Relaxed structures: ScNi4Au

In ScNi4Au, every Ni atom was replaced by Co, Cu or Pd. Each began in the structure of ScNi4Au, and the atoms and the lattice relaxed within its symmetry.

ScNi4Au (F-43m), relaxed in LDA (VASP):
{"group": "F-43m", "cell": {"a": 6.658}, "sites": [["Au", "4c", 0.25, 0.25, 0.25], ["Ni", "16e", 0.1247, 0.1247, 0.6247], ["Sc", "4a", 0, 0, 0]]}

ScCo4Au (F-43m), spin-polarized, relaxed in LDA (VASP):
{"group": "F-43m", "cell": {"a": 6.669}, "sites": [["Au", "4d", 0.25, 0.25, 0.75], ["Co", "16e", 0.1245, 0.1245, 0.3755], ["Sc", "4a", 0, 0, 0]]}

ScCu4Au (F-43m), relaxed in PBEsol (our DFT code):
{"group": "F-43m", "cell": {"a": 6.868}, "sites": [["Au", "4d", 0.25, 0.25, 0.75], ["Cu", "16e", 0.1247, 0.1247, 0.3753], ["Sc", "4a", 0, 0, 0]]}

ScCu4Au (F-43m), relaxed in LDA (VASP):
{"group": "F-43m", "cell": {"a": 6.798}, "sites": [["Au", "4c", 0.25, 0.25, 0.25], ["Cu", "16e", 0.1247, 0.1247, 0.6247], ["Sc", "4a", 0, 0, 0]]}

ScCu4Au (F-43m), relaxed in HSE06 (our DFT code):
{"group": "F-43m", "cell": {"a": 6.976}, "sites": [["Au", "4d", 0.25, 0.25, 0.75], ["Cu", "16e", 0.1247, 0.1247, 0.3753], ["Sc", "4a", 0, 0, 0]]}

ScPd4Au (F-43m), unstable to distortion according to a learned potential, relaxed in PBEsol (our DFT code):
{"group": "F-43m", "cell": {"a": 7.301}, "sites": [["Au", "4d", 0.25, 0.25, 0.75], ["Pd", "16e", 0.1248, 0.1248, 0.3752], ["Sc", "4a", 0, 0, 0]]}

ScPd4Au (F-43m), unstable to distortion according to a learned potential, relaxed in LDA (VASP):
{"group": "F-43m", "cell": {"a": 7.238}, "sites": [["Au", "4d", 0.25, 0.25, 0.75], ["Pd", "16e", 0.1248, 0.1248, 0.3752], ["Sc", "4a", 0, 0, 0]]}

ScPd4Au (F-43m), unstable to distortion according to a learned potential, relaxed in HSE06 (our DFT code):
{"group": "F-43m", "cell": {"a": 7.36}, "sites": [["Au", "4c", 0.25, 0.25, 0.25], ["Pd", "16e", 0.1248, 0.1248, 0.6248], ["Sc", "4a", 0, 0, 0]]}

ScCu4Au (F-43m), held on the lattice of ScNi4Au, relaxed in r2SCAN (our DFT code):
{"group": "F-43m", "cell": {"a": 6.755}, "sites": [["Au", "4d", 0.25, 0.25, 0.75], ["Cu", "16e", 0.1247, 0.1247, 0.3753], ["Sc", "4a", 0, 0, 0]]}

ScCu4Au (F-43m), held on the lattice of ScNi4Au, relaxed in PBEsol (our DFT code):
{"group": "F-43m", "cell": {"a": 6.724}, "sites": [["Au", "4d", 0.25, 0.25, 0.75], ["Cu", "16e", 0.1247, 0.1247, 0.3753], ["Sc", "4a", 0, 0, 0]]}

ScCu4Au (F-43m), held on the lattice of ScNi4Au, relaxed in LDA (VASP):
{"group": "F-43m", "cell": {"a": 6.657}, "sites": [["Au", "4d", 0.25, 0.25, 0.75], ["Cu", "16e", 0.1247, 0.1247, 0.3753], ["Sc", "4a", 0, 0, 0]]}

ScCu4Au (F-43m), held on the lattice of ScNi4Au, relaxed in HSE06 (our DFT code):
{"group": "F-43m", "cell": {"a": 6.763}, "sites": [["Au", "4d", 0.25, 0.25, 0.75], ["Cu", "16e", 0.1247, 0.1247, 0.3753], ["Sc", "4a", 0, 0, 0]]}
